Computed properties of Hf3TaAu8 (Immm)

This crystal was modelled from NbAu2 (P6/mmm) by replacing 25% of the Nb by Ta in an ordered pattern, then replacing Nb by Hf.

The geometry is from r2SCAN (our DFT code, 500 eV cutoff) under symmetry constraints. Single-point runs followed with the hybrid HSE06 (our DFT code). Values from PBEsol (our DFT code) and the machine-learned potential SevenNet-0 follow a separate relaxation.

Computing times, on virtual CPUs of a shared AMD EPYC server
Method | k-points | One run
r2SCAN (our DFT code) | 7×7×7 | 2.1 min on 2 CPUs
r2SCAN (VASP) | 7×7×7 | not given
PBEsol (our DFT code) | 7×7×7 | 1.9 min on 1 CPU
r2SCAN+SOC (our DFT code) | 7×7×7 | 89 s on 8 CPUs
HSE06 (our DFT code) | 7×7×7 | 94 s on 16 CPUs
HISS (our DFT code) | 7×7×7 | 1.8 min on 16 CPUs
SevenNet-0 | n/a | under 1 s on 1 CPU
One run is the wall time to compute the 12-atom cell from scratch, at fixed geometry with those k-points, plus any analysis of its bands, orbitals and charges, which differs between methods.

HSE06 tends to make a metal's bands too wide and its moments too large, so a GGA is often nearer to measurement. The density of states is a broadened average over interpolated bands, and can be 20% or more from the value at the Fermi level itself.

Formation energy (eV/atom): r2SCAN gives −0.386, PBEsol gives −0.424, SevenNet-0 gives −0.408
Volume per atom (Å³): r2SCAN gives 17.94, PBEsol gives 17.53, SevenNet-0 gives 18.55
Bulk modulus (GPa): SevenNet-0 gives 171
Density of states within 0.4 eV of E_F (states/eV per atom): r2SCAN gives 0.37, HSE06 gives 0.30, PBEsol gives 0.38

It has no band gap in r2SCAN. It has none in HSE06 or HISS either.

At 0 K, SevenNet-0 finds no imaginary vibration in a supercell of 24 atoms.

data_Hf3TaAu8
_symmetry_space_group_name_H-M 'Immm'
_symmetry_Int_Tables_number 71
_cell_length_a 4.663
_cell_length_b 8.099
_cell_length_c 11.402
_cell_angle_alpha 90
_cell_angle_beta 90
_cell_angle_gamma 90
loop_
_atom_site_label
_atom_site_fract_x
_atom_site_fract_y
_atom_site_fract_z
Ta1 0 0 0
Hf1 0 0 0.2418
Hf2 0 0 0.5
Au1 0 0.3336 0.125
Au2 0 0.3335 0.377